Rb2SiH6 (Fm-3m)

This crystal was modelled from Cs2SiH6 (Fm-3m; itself a constructed crystal) by replacing Cs by Rb.

How was it computed?
VASP relaxed the cell in HSE06, with PBE PAW potentials (H, Si, Rb_sv), a 520 eV cutoff, Gaussian smearing of 0.02 eV, 25% exact exchange screened at 0.2 1/Å, and energies, forces and stresses corrected to twice the k-points along each axis by r2SCAN's change. A copy was also relaxed with r2SCAN (VASP).

Computing times, on virtual CPUs of a shared Intel Xeon server
Method | k-points | One run
HSE06 (VASP) | 3×3×3 | not given
r2SCAN (VASP) | 6×6×6 | not given
TASK (GPAW) | 6×6×6 | 53 s on 2 CPUs
r2SCAN+D3(BJ) (GPAW) | 6×6×6 | 66 s on 2 CPUs
DD-r2SCANH (VASP) | 3×3×3 | not given
RPA@r2SCAN (VASP) | n/a | not given
One run is the wall time to compute the 9-atom cell from scratch, at fixed geometry with those k-points, plus any analysis of its bands, orbitals and charges, which differs between methods. One run of DD-r2SCANH (VASP) leaves out the run for its permittivity. Semilocal runs correct the energies, forces and stresses of HSE06 (VASP) for a coarse k-mesh, and a single run's time leaves them out. The RPA's time for a cell covers about twenty starts of its program, on the primitive cell and several k-meshes, which count as one run.

The HSE06 k-mesh is coarse, which can put its gap about 0.05 eV off.

Where are the atoms?
The crystal is cubic (Fm-3m). Its primitive cell in fractional coordinates:
a, b, c = 5.762, 5.762, 5.762 Å; α, β, γ = 60°, 60°, 60°
H 0.803 0.197 0.197
H 0.197 0.803 0.803
H 0.197 0.803 0.197
H 0.803 0.197 0.803
H 0.197 0.197 0.803
H 0.803 0.803 0.197
Si 0 0 0
Rb 0.25 0.25 0.25
Rb 0.75 0.75 0.75

What does the calculation predict?
Property | Method and value
Band gap (eV) | HSE06 gives 3.16, r2SCAN gives 2.59
Formation energy (eV/atom) | HSE06 gives −0.204, r2SCAN gives −0.258
Volume per atom (Å³) | HSE06 gives 15.03, r2SCAN gives 14.78
Bulk modulus (GPa) | HSE06 gives 18, r2SCAN gives 19

In HSE06 the gap is indirect; the conduction edge is mainly Si s and Rb s. The hybrid DD-r2SCANH in the program VASP disagrees on the band gap, giving 4.61 eV. TASK in the program GPAW disagrees on the band gap, giving 4.49 eV.

What has been measured?
The measured lattice constant a is 8.1572 Å (Puhakainen, 2013), while HSE06 gives 8.148 Å.

What is known of its stability?
At 0 K, PBEsol in the program GPAW finds no imaginary vibration at the zone centre. The RPA's numerical error is about 5 meV per atom in a crystal with a clear gap and 15 in one without, or at times three times that, so it doesn't resolve smaller differences. In RPA@r2SCAN (VASP), at the HSE06 geometry, this crystal's formation energy from the elements is −0.243 eV/atom.